CaNi4O6 (Cmcm)

The starting structure is Materials Project mp-1043722.

Method
VASP relaxed the atoms and the lattice in PBE+U, with PBE PAW potentials (O, Ca_pv, Ni_pv), a 520 eV cutoff, Gaussian smearing of 0.05 eV, U = 6.2 eV on Ni d and 8×8×2 k-points along the computed cell's own vectors. r2SCAN was run once at that geometry, with no U, from the same starting spins. The spins are collinear and spin–orbit coupling is left out, so no moment has an orbital part. An atom's moment is the part within a sphere round it, so the atoms' moments needn't add up to the cell's. In a test, such moments on V to Ni lay typically 0.2 to 0.4 μB from measured ordered moments. In a test, a search of spin orders like the one below ended with antiparallel spins for three in four known antiferromagnets, and with parallel ones for seven in eight ferromagnets.

Computing times, on virtual CPUs of a shared server
Method | k-points | Work | Runs | Total CPU time
PBE+U (VASP) | 8×8×2 | 1 cell of 22 atoms, relaxed | 10 | 21 h
r2SCAN (VASP) | 8×8×2 | 1 cell of 22 atoms, fixed geometry | 1 | 2.4 h
A total includes any relaxation, mostly from another method's geometry, and further runs for band edges, spin states, other properties or references, whose cells and meshes can differ.

In a metal, r2SCAN tends to overstate moments. The PBE+U formation energy is against the pure elements, each relaxed by the same method but with no U on Ni. It includes the fitted corrections of Wang et al. (2021) that the Materials Project uses: −0.687 eV for each O and −2.541 eV for each Ni. In a test on known compounds, such values lay typically 0.05 eV per atom from measured enthalpies, and over 0.18 in one case of ten. It doesn't show whether the crystal is stable against other compounds.

Structure
The crystal is orthorhombic (Cmcm). Its 22-atom cell in fractional coordinates:
a, b, c = 5.153, 5.153, 14.981 Å; α, β, γ = 90°, 90°, 145.78°
O 0.5 0.5 0.5
O 0.5 0.5 0
O 0.9567 0.0433 0.8461
O 0.0433 0.9567 0.1539
O 0.0433 0.9567 0.3461
O 0.9567 0.0433 0.6539
O 0.2245 0.7755 0.9219
O 0.7755 0.2245 0.0781
O 0.7755 0.2245 0.4219
O 0.2245 0.7755 0.5781
O 0.6695 0.3305 0.75
O 0.3305 0.6695 0.25
Ca 0.3418 0.6582 0.75
Ca 0.6582 0.3418 0.25
Ni 0.1376 0.8624 0.042
Ni 0.5899 0.4101 0.6309
Ni 0.8624 0.1376 0.958
Ni 0.4101 0.5899 0.3691
Ni 0.1376 0.8624 0.458
Ni 0.8624 0.1376 0.542
Ni 0.4101 0.5899 0.1309
Ni 0.5899 0.4101 0.8691

Spin moments in μB, in the same order of atoms:
PBE+U: −0.02 −0.02 −0.09 −0.09 −0.09 −0.09 −0.05 −0.05 −0.05 −0.05 −0.21 −0.21 0.02 0.02 1.61 1.66 1.61 1.66 1.61 1.61 1.66 1.66
r2SCAN: 0.12 0.12 0.08 0.08 0.08 0.08 0.07 0.07 0.07 0.07 −0.01 −0.01 0.04 0.04 1.35 1.37 1.35 1.37 1.35 1.35 1.37 1.37

Results
Net spin moment of the 22-atom cell: PBE+U gives 12.00 μB, r2SCAN gives 12.00 μB
Formation energy: PBE+U gives −1.492 eV/atom
Volume: PBE+U gives 10.17 Å³ per atom

In PBE+U the state given has parallel spins, and no gap or one of under 0.1 eV. Its spins started with sizes of 1 μB on Ni. The crystal was first relaxed from a start with parallel spins, and two other patterns of signs were then tried at that geometry. The first state is the one given. The nearest other had antiparallel spins that cancel, and lay 54 meV per atom of Ni above it. An order that wasn't tried may lie lower. The relaxation kept the symmetry of the atoms and their starting spins. Any distortions of under 0.02 Å were then averaged out.